Tetragonal Mn2Ru4SiGe from first principles

Mn2Ru4SiGe was derived from MnCo2Si (Fm-3m) by making a 1 + 1 superlattice of Si and Ge (001) planes, then replacing Co by Ru.

PBEsol: plane-wave DFT (our DFT code), gave the structure
HSE06: hybrid DFT (our DFT code), relaxed for itself
SevenNet-0: machine-learned potential, relaxed for itself

Computing times, on virtual CPUs of a shared AMD EPYC server
Method | k-points | One run
PBEsol (our DFT code) | 10×10×7 | 88 s on 1 CPU
r2SCAN (our DFT code) | 10×10×7 | 78 s on 1 CPU
MS0 (VASP) | 10×10×7 | not given
HSE06 (our DFT code) | 8×8×6 | 71 s on 12 CPUs
SevenNet-0 | n/a | under 1 s on 1 CPU
PBEsol+DMFT (w2dynamics) | 10×10×8 | not given
One run is the wall time to compute the 8-atom cell from scratch, at fixed geometry with those k-points, plus any analysis of its bands, orbitals and charges, which differs between methods. DMFT's k-points and times are for primitive cells, which can have fewer atoms, and one run covers its bands and all the iterations of its loop.

The formation energy's elemental references include antiferromagnetic fcc Mn. HSE06 tends to make a metal's bands too wide and its moments too large, so a GGA is often nearer to measurement. The density of states is a broadened average over interpolated bands, and can be 20% or more from the value at the Fermi level itself. Bulk Mn2Ru4SiGe was computed with parallel spins. At its relaxed geometry under PBEsol, the lower of two antiparallel starts ends about 25 meV per magnetic atom higher, and no other order was tried.

The crystal is tetragonal (P4/mmm). Its primitive cell in extended XYZ format, in Å:
8
Lattice="4.1585 0 0 0 4.1585 0 0 0 5.9002" pbc="T T T"
Ge 2.079 2.079 0
Si 0 0 2.95
Mn 0 0 0
Mn 2.079 2.079 2.95
Ru 2.079 0 1.514
Ru 0 2.079 4.387
Ru 0 2.079 1.514
Ru 2.079 0 4.387

At 0 K, PBEsol finds no imaginary vibration at the zone centre.

Formation energy (eV/atom): PBEsol gives −0.358, HSE06 gives −0.477, SevenNet-0 gives −0.390
Spin moment per atom (μB): PBEsol gives 0.75, HSE06 gives 0.79
Volume per atom (Å³): PBEsol gives 12.75, HSE06 gives 13.03, SevenNet-0 gives 13.27
Bulk modulus (GPa): PBEsol gives 265, HSE06 gives 235, SevenNet-0 gives 247
Density of states at E_F (states/eV per atom): PBEsol gives 0.57, HSE06 gives 0.45
Shear modulus (GPa): PBEsol gives 129, HSE06 gives 139, SevenNet-0 gives 46

It has no band gap in PBEsol, and the states at the Fermi level are mainly Ru d and Mn d. It has none in HSE06 either. Dynamical mean-field theory (PBEsol+DMFT in w2dynamics; U = 6 eV and J = 0.76 eV on Mn d; U = 4.7 eV and J = 0.62 eV on Ru d) describes the paramagnet at 600 K. Such results depend on U and J. The paramagnet is a bad metal, in which d electrons of Mn scatter too strongly to form quasiparticles, so it has no mass enhancement. It has unscreened d moments of up to 3.3 μB.